Relaxed structures: Ti2VRuO6

One point defect at a time was put into Ti2VRuO6: Ti vacancy (site 2 of 2); Ti-on-Ru antisite. The perfect cell has 40 atoms. Its lattice was held, and the atoms relaxed.

Ti2VRuO6 (R3), spin-polarized, relaxed in r2SCAN:
{"group": "R3", "cell": {"a": 5.107, "c": 13.791}, "sites": [["O", "9b", 0.0092, 0.3241, 0.7526], ["O", "9b", 0.0285, 0.6806, 0.913], ["Ru", "3a", 0, 0, 0.6599], ["Ti", "3a", 0, 0, 0.1506], ["Ti", "3a", 0, 0, 0.848], ["V", "3a", 0, 0, 0.3448]]}

Ti2VRuO6 (R3), spin-polarized, relaxed in PBEsol:
{"group": "R3", "cell": {"a": 4.989, "c": 14.082}, "sites": [["O", "9b", 0.0007, 0.3267, 0.2485], ["O", "9b", 0.0105, 0.6929, 0.7519], ["Ru", "3a", 0, 0, 0.3392], ["Ti", "3a", 0, 0, 0.1545], ["Ti", "3a", 0, 0, 0.8477], ["V", "3a", 0, 0, 0.6575]]}

A neutral Ti vacancy (site 2 of 2) in Ti2VRuO6 (R3), 40-atom cell, spin-polarized, relaxed in r2SCAN:
{"group": "R3", "cell": {"a": 10.215, "c": 13.791}, "sites": [["O", "9b", 0.0008, 0.1628, 0.7465], ["O", "9b", 0.0113, 0.8457, 0.2479], ["O", "9b", 0.0126, 0.3369, 0.5825], ["O", "9b", 0.0152, 0.1728, 0.0857], ["O", "9b", 0.0239, 0.6777, 0.0867], ["O", "9b", 0.1511, 0.6692, 0.5739], ["O", "9b", 0.1572, 0.4806, 0.0888], ["O", "9b", 0.1619, 0.667, 0.2533], ["Ru", "3a", 0, 0, 0.343], ["Ru", "9b", 0.1597, 0.8233, 0.6743], ["Ti", "3a", 0, 0, 0.1503], ["Ti", "9b", 0.1689, 0.3434, 0.1874], ["Ti", "9b", 0.1782, 0.3601, 0.4842], ["V", "3a", 0, 0, 0.6678], ["V", "9b", 0.0072, 0.513, 0.6525]]}

A neutral Ti vacancy (site 2 of 2) in Ti2VRuO6 (R3), 40-atom cell, spin-polarized, relaxed in PBEsol:
{"group": "R3", "cell": {"a": 9.978, "c": 14.082}, "sites": [["O", "9b", 0.0011, 0.164, 0.7446], ["O", "9b", 0.0021, 0.8206, 0.9104], ["O", "9b", 0.0022, 0.8297, 0.5854], ["O", "9b", 0.0055, 0.8423, 0.2486], ["O", "9b", 0.0109, 0.3396, 0.5838], ["O", "9b", 0.0158, 0.1748, 0.0849], ["O", "9b", 0.0189, 0.6758, 0.0868], ["O", "9b", 0.1584, 0.4863, 0.0888], ["Ru", "3a", 0, 0, 0.3424], ["Ru", "9b", 0.1614, 0.8235, 0.6725], ["Ti", "3a", 0, 0, 0.1525], ["Ti", "9b", 0.1683, 0.3437, 0.1839], ["Ti", "9b", 0.1767, 0.359, 0.4859], ["V", "3a", 0, 0, 0.6673], ["V", "9b", 0.0055, 0.5147, 0.6544]]}

A neutral Ti-on-Ru antisite in Ti2VRuO6 (R3), 40-atom cell, spin-polarized, relaxed in r2SCAN:
{"group": "R3", "cell": {"a": 10.215, "c": 13.791}, "sites": [["O", "9b", 0.003, 0.3274, 0.5799], ["O", "9b", 0.0031, 0.8292, 0.581], ["O", "9b", 0.0073, 0.8504, 0.2495], ["O", "9b", 0.0146, 0.6752, 0.087], ["O", "9b", 0.0154, 0.1761, 0.0851], ["O", "9b", 0.1602, 0.0068, 0.7535], ["O", "9b", 0.1652, 0.4916, 0.0857], ["O", "9b", 0.1684, 0.6734, 0.5804], ["Ru", "9b", 0.0009, 0.5004, 0.3395], ["Ti", "3a", 0, 0, 0.1472], ["Ti", "3a", 0, 0, 0.3472], ["Ti", "3a", 0, 0, 0.8487], ["Ti", "9b", 0.0018, 0.503, 0.8501], ["Ti", "9b", 0.1671, 0.8305, 0.4875], ["V", "3a", 0, 0, 0.6557], ["V", "9b", 0.1682, 0.3368, 0.9879]]}

A neutral Ti-on-Ru antisite in Ti2VRuO6 (R3), 40-atom cell, spin-polarized, relaxed in PBEsol (doubtful):
{"group": "R3", "cell": {"a": 9.978, "c": 14.082}, "sites": [["O", "9b", 0.0016, 0.833, 0.5812], ["O", "9b", 0.0043, 0.8474, 0.2507], ["O", "9b", 0.0061, 0.338, 0.583], ["O", "9b", 0.0101, 0.671, 0.0875], ["O", "9b", 0.0121, 0.1739, 0.0837], ["O", "9b", 0.1599, 0.0051, 0.7503], ["O", "9b", 0.1633, 0.4844, 0.084], ["O", "9b", 0.1684, 0.6716, 0.5799], ["Ru", "9b", 0.0003, 0.5025, 0.3384], ["Ti", "3a", 0, 0, 0.1518], ["Ti", "3a", 0, 0, 0.3464], ["Ti", "3a", 0, 0, 0.8449], ["Ti", "9b", 0.001, 0.4985, 0.1554], ["Ti", "9b", 0.0025, 0.5011, 0.8473], ["V", "3a", 0, 0, 0.6572], ["V", "9b", 0.0002, 0.5088, 0.6584]]}
